Crystal record: LaScLu2S6 (Pmn21)

LaScLu2S6 was derived from LaLuO3 (Pnma) by replacing O by S, then replacing 50% of the La by Sc in an ordered pattern.

Method
VASP relaxed the cell in r2SCAN, with PBE PAW potentials (S, Sc_sv, La, Lu), a 500 eV cutoff, Gaussian smearing of 0.02 eV. That geometry also served for the hybrid HSE06 (VASP).

Computing times, on virtual CPUs of a shared Intel Xeon server
Method | k-points | One run
r2SCAN (VASP) | 3×2×3 | not given
r2SCAN (GPAW) | 3×2×3 | 53 min on 8 CPUs
mBJ (VASP) | 3×2×3 | not given
MS1 (VASP) | 3×2×3 | not given
HSE06 (VASP) | 2×1×2 | not given
HSE12s (VASP) | 2×1×2 | not given
One run is the wall time to compute the 20-atom cell from scratch, at fixed geometry with those k-points, plus any analysis of its bands, orbitals and charges, which differs between methods.

The formation energy's elemental references include the S8 molecule.

Structure
The crystal is orthorhombic (Pmn21). Its primitive cell in POSCAR format:
LaScLu2S6
1.0
7.1161 0 0
0 9.8213 0
0 0 6.5483
S Sc La Lu
12 2 2 4
Direct
0.4237 0.25 0.6346
0.5481 0.75 0.3241
0.0763 0.75 0.1346
0.9519 0.25 0.8241
0.2045 0.5839 0.6973
0.8286 0.4254 0.337
0.2955 0.4161 0.1973
0.6714 0.5746 0.837
0.6714 0.9254 0.837
0.2955 0.0839 0.1973
0.8286 0.0746 0.337
0.2045 0.9161 0.6973
0.0951 0.25 0.4468
0.4049 0.75 0.9468
0.9086 0.75 0.529
0.5914 0.25 0.029
0.0015 0.0007 0.9984
0.4985 0.9993 0.4984
0.4985 0.5007 0.4984
0.0015 0.4993 0.9984

Properties
Method | Band gap (eV) | Formation energy (eV/atom) | Volume per atom (Å³) | Harmonic-mean hole mass (m_e)
r2SCAN | 2.29 | −2.294 | 22.88 | 0.64
HSE06 | 3.00 | n/a | n/a | n/a

In r2SCAN the gap is indirect; the valence edge is mainly S p; the conduction edge is mainly Sc d.

Stability
At 0 K, the machine-learned potential PET-OMAD-S finds no imaginary vibration in a supercell of 80 atoms. Its r2SCAN energy of mixing from LaLuS3 and ScLuS3 in the Pnma structure is +7 meV/atom.